Orthorhombic LiBiMnO4 from first principles

The starting structure is that of LiFeSbO4 (Imma), with Fe replaced by Mn, and Sb replaced by Bi.

Method
VASP relaxed the atoms and the lattice in PBE+U, with PBE PAW potentials (Li_sv, O, Mn_pv, Bi), a 520 eV cutoff, Gaussian smearing of 0.05 eV, U = 3.9 eV on Mn d and 5×5×5 k-points along the computed cell's own vectors. r2SCAN was run once at that geometry, with no U, from the same starting spins. The spins are collinear and spin–orbit coupling is left out, so no moment has an orbital part. An atom's moment is the part within a sphere round it, so the atoms' moments needn't add up to the cell's. In a test, such moments on V to Ni lay typically 0.2 to 0.4 μB from measured ordered moments. In a test, a search of spin orders like the one below ended with antiparallel spins for three in four known antiferromagnets, and with parallel ones for seven in eight ferromagnets.

Computing times, on virtual CPUs of a shared Intel Xeon server
Method | k-points | Work | Runs | Total CPU time
PBE+U (VASP) | 5×5×5 | 1 cell of 14 atoms, relaxed | 10 | 2.1 h
r2SCAN (VASP) | 5×5×5 | 1 cell of 14 atoms, fixed geometry | 1 | 24 min
A total includes any relaxation, mostly from another method's geometry, and further runs for band edges, spin states, other properties or references, whose cells and meshes can differ.

A machine-learned potential finds that the relaxed structure, once disturbed, distorts and gains about 39 meV per atom or more. In a metal, r2SCAN tends to overstate moments. The PBE+U formation energy is against the pure elements, each relaxed by the same method but with no U on Mn. It includes the fitted corrections of Wang et al. (2021) that the Materials Project uses: −0.687 eV for each O and −1.668 eV for each Mn. In a test on known compounds, such values lay typically 0.05 eV per atom from measured enthalpies, and over 0.18 in one case of ten. It doesn't show whether the crystal is stable against other compounds.

Results
Property | Method and value
Net spin moment of the 14-atom cell | PBE+U gives 0.00 μB, r2SCAN gives 0.00 μB
Formation energy | PBE+U gives −1.790 eV/atom
Volume | PBE+U gives 13.74 Å³ per atom

In PBE+U the state given has antiparallel spins that cancel, and no gap or one of under 0.1 eV. Its spins started with sizes of 5 μB on Mn. The crystal was first relaxed from a start with parallel spins, and two other patterns of signs were then tried at that geometry. The lower lay 13 meV per atom of Mn below the first state, so it was relaxed in its turn and is the one given. The first had parallel spins, with a net moment of 7.59 μB for this cell. An order that wasn't tried may lie lower. The relaxation kept the symmetry of the atoms and their starting spins. Any distortions of under 0.02 Å were then averaged out.

Structure
The crystal is orthorhombic (Imma). Its 14-atom cell in extended XYZ format, in Å:
14
Lattice="-2.9755 3.4541 4.6802 2.9755 -3.4541 4.6802 2.9755 3.4541 -4.6802" pbc="T T T"
Li 2.976 -1.727 3.574
Li 0 5.181 1.106
O 4.402 1.727 0.002
O 1.549 1.727 0.002
O 1.426 1.727 4.678
O -1.426 1.727 4.678
O 2.976 3.049 2.272
O 2.976 0.405 2.272
O 0 0.405 2.408
O 0 3.049 2.408
Mn -1.488 1.727 2.34
Mn 1.488 1.727 2.34
Bi 0 0 4.68
Bi 2.976 0 0

Spin moments in μB, in the same order of atoms:
PBE+U: 0.00 0.00 0.04 −0.04 −0.04 0.04 0.00 0.00 0.00 0.00 3.86 −3.86 0.00 0.00
r2SCAN: 0.00 0.00 0.05 −0.05 −0.05 0.05 0.00 0.00 0.00 0.00 3.71 −3.71 0.00 0.00